Relaxed structures: MoCo3

Films of MoCo3 with (10-10) faces were cut to different thicknesses. Each has the bulk's composition, and bare surfaces. The in-plane lattice was held at the bulk's, and all atoms relaxed.

MoCo3 (P63/mmc), spin-polarized, relaxed in PBE:
{"group": "P6_3/mmc", "cell": {"a": 5.103, "c": 4.084}, "sites": [["Co", "6h", 0.1622, 0.3243, 0.75], ["Mo", "2c", "1/3", "2/3", 0.25]]}

The (10-10) surface of MoCo3 (P63/mmc), 4.4 Å film, spin-polarized, relaxed in PBE:
8
Lattice="5.1033 0 0 0 4.0836 0 0 0 15.9464" pbc="T T F"
Co 2.552 1.021 6.641
Mo 0 1.021 6.695
Co 1.317 3.063 7.197
Co 3.787 3.063 7.197
Co 1.317 1.021 8.749
Co 3.787 1.021 8.749
Mo 0 3.063 9.251
Co 2.552 3.063 9.305

The (10-10) surface of MoCo3 (P63/mmc), 8.8 Å film, spin-polarized, relaxed in PBE:
16
Lattice="5.1033 0 0 0 4.0836 0 0 0 20.3659" pbc="T T F"
Mo 0 1.021 6.645
Co 2.552 1.021 6.611
Co 1.325 3.063 7.238
Co 3.778 3.063 7.238
Co 1.314 1.021 8.707
Co 3.789 1.021 8.707
Mo 0 3.063 9.357
Co 2.552 3.063 9.431
Co 0 1.021 10.935
Mo 2.552 1.021 11.009
Co 1.238 3.063 11.659
Co 3.866 3.063 11.659
Co 1.227 1.021 13.128
Co 3.876 1.021 13.128
Mo 2.552 3.063 13.721
Co 0 3.063 13.755

The (10-10) surface of MoCo3 (P63/mmc), 13.3 Å film, spin-polarized, relaxed in PBE:
24
Lattice="5.1033 0 0 0 4.0836 0 0 0 24.7855" pbc="T T F"
Mo 0 1.021 6.638
Co 2.552 1.021 6.615
Co 1.323 3.063 7.239
Co 3.78 3.063 7.239
Co 1.315 1.021 8.704
Co 3.788 1.021 8.704
Mo 0 3.063 9.374
Co 2.552 3.063 9.433
Co 0 1.021 10.952
Mo 2.552 1.021 10.964
Co 1.234 3.063 11.67
Co 3.87 3.063 11.67
Co 1.234 1.021 13.115
Co 3.87 1.021 13.115
Co 0 3.063 13.834
Mo 2.552 3.063 13.822
Mo 0 1.021 15.412
Co 2.552 1.021 15.353
Co 1.315 3.063 16.082
Co 3.788 3.063 16.082
Co 1.323 1.021 17.546
Co 3.78 1.021 17.546
Mo 0 3.063 18.148
Co 2.552 3.063 18.17
